Relaxed structures: Bi2O2Te

The amount of In in Bi2O2Te was varied, by putting it in place of one Bi atom in cells of 25 and 10 atoms. In each cell the atoms and the lattice relaxed.

Bi2O2Te (I4/mmm), relaxed in LDA (GPAW):
{"group": "I4/mmm", "cell": {"a": 3.929, "c": 12.482}, "sites": [["Bi", "4e", 0, 0, 0.3479], ["O", "4d", 0, 0.5, 0.25], ["Te", "2a", 0, 0, 0]]}

In substituting for Bi in Bi2O2Te (I4/mmm), 10% In, relaxed in r2SCAN (our DFT code):
{"group": "I4", "cell": {"a": 8.871, "c": 12.75}, "sites": [["Bi", "2a", 0, 0, 0.5481], ["Bi", "8c", 0.0995, 0.7033, 0.0415], ["Bi", "8c", 0.1013, 0.7004, 0.3511], ["In", "2a", 0, 0, 0.8565], ["O", "4b", 0, 0.5, 0.4507], ["O", "8c", 0.0979, 0.196, 0.9477], ["O", "8c", 0.1028, 0.1993, 0.4506], ["Te", "2a", 0, 0, 0.2018], ["Te", "8c", 0.0981, 0.7077, 0.7071]]}

In substituting for Bi in Bi2O2Te (I4/mmm), 10% In, relaxed in PBEsol (our DFT code):
{"group": "I4", "cell": {"a": 8.823, "c": 12.582}, "sites": [["Bi", "2a", 0, 0, 0.5507], ["Bi", "8c", 0.0992, 0.703, 0.0446], ["Bi", "8c", 0.1007, 0.7004, 0.3505], ["In", "2a", 0, 0, 0.8563], ["O", "4b", 0, 0.5, 0.4503], ["O", "8c", 0.0982, 0.1963, 0.9476], ["O", "8c", 0.102, 0.1995, 0.4503], ["Te", "2a", 0, 0, 0.2005], ["Te", "8c", 0.0983, 0.7064, 0.705]]}

In substituting for Bi in Bi2O2Te (I4/mmm), 10% In, relaxed in r2SCAN+D3(BJ) (our DFT code):
{"group": "I4", "cell": {"a": 8.831, "c": 12.644}, "sites": [["Bi", "2a", 0, 0, 0.1491], ["Bi", "8c", 0.0998, 0.7033, 0.643], ["Bi", "8c", 0.1014, 0.7001, 0.9509], ["In", "2a", 0, 0, 0.4558], ["O", "4b", 0, 0.5, 0.0507], ["O", "8c", 0.098, 0.1963, 0.5477], ["O", "8c", 0.1025, 0.1996, 0.0505], ["Te", "2a", 0, 0, 0.8015], ["Te", "8c", 0.0989, 0.7074, 0.3061]]}

In substituting for Bi in Bi2O2Te (I4/mmm), 10% In, relaxed in HSE06 (our DFT code):
{"group": "I4", "cell": {"a": 8.829, "c": 12.709}, "sites": [["Bi", "2a", 0, 0, 0.1477], ["Bi", "8c", 0.0999, 0.7031, 0.6413], ["Bi", "8c", 0.1016, 0.7003, 0.9509], ["In", "2a", 0, 0, 0.4565], ["O", "4b", 0, 0.5, 0.0507], ["O", "8c", 0.098, 0.1963, 0.548], ["O", "8c", 0.1031, 0.1995, 0.0505], ["Te", "2a", 0, 0, 0.8025], ["Te", "8c", 0.0986, 0.7083, 0.3072]]}

In substituting for Bi in Bi2O2Te (I4/mmm), 25% In, relaxed in r2SCAN (our DFT code):
10
Lattice="-3.9245 -3.9245 0 3.9269 -3.9269 0 -1.9623 -1.9623 6.4201" pbc="T T T"
Bi -1.961 -5.888 2.054
Bi -1.962 -1.962 2.081
O -0.001 -5.863 3.226
O -1.936 -3.928 3.226
O 1.938 -3.924 3.226
O 0.003 -1.989 3.226
In 0.001 -3.926 4.413
Bi -3.925 -3.925 4.551
Te -1.961 -5.888 6.256
Te -1.962 -1.962 6.262

In substituting for Bi in Bi2O2Te (I4/mmm), 25% In, relaxed in PBEsol (our DFT code):
10
Lattice="-3.9067 -3.9067 0 3.9064 -3.9064 0 -1.9533 -1.9533 6.3223" pbc="T T T"
Bi -1.953 -5.86 1.97
Bi -1.953 -1.953 2.002
O -0.003 -5.839 3.181
O -1.932 -3.909 3.181
O 1.932 -3.904 3.181
O 0.002 -1.974 3.181
In 0 -3.907 4.355
Bi -3.907 -3.907 4.462
Te -1.953 -5.86 6.212
Te -1.953 -1.953 6.207

In substituting for Bi in Bi2O2Te (I4/mmm), 25% In, relaxed in LDA (GPAW):
10
Lattice="-3.8643 -3.8643 0 3.8639 -3.8639 0 -1.9321 -1.9321 6.2524" pbc="T T T"
Bi -1.932 -5.796 1.944
Bi -1.932 -1.932 1.977
O -0.003 -5.775 3.146
O -1.911 -3.867 3.146
O 1.91 -3.861 3.146
O 0.002 -1.953 3.146
In 0 -3.864 4.312
Bi -3.864 -3.864 4.419
Te -1.932 -5.796 6.141
Te -1.932 -1.932 6.136

In substituting for Bi in Bi2O2Te (I4/mmm), 25% In, relaxed in r2SCAN+D3(BJ) (our DFT code):
10
Lattice="-3.9074 -3.9074 0 3.9096 -3.9096 0 -1.9537 -1.9537 6.3513" pbc="T T T"
Bi -1.953 -5.862 2.011
Bi -1.954 -1.954 2.035
O -0.001 -5.839 3.193
O -1.929 -3.911 3.193
O 1.931 -3.906 3.193
O 0.003 -1.979 3.193
In 0.001 -3.909 4.372
Bi -3.907 -3.907 4.502
Te -1.953 -5.862 6.207
Te -1.954 -1.954 6.211

In substituting for Bi in Bi2O2Te (I4/mmm), 25% In, relaxed in HSE06 (our DFT code):
10
Lattice="-3.905 -3.905 0 3.9067 -3.9067 0 -1.9525 -1.9525 6.4338" pbc="T T T"
Bi -1.952 -5.858 2.077
Bi -1.953 -1.953 2.101
O 0.001 -5.837 3.23
O -1.93 -3.906 3.23
O 1.932 -3.906 3.23
O 0.001 -1.975 3.23
In 0.001 -3.906 4.445
Bi -3.905 -3.905 4.557
Te -1.952 -5.858 6.248
Te -1.953 -1.953 6.254
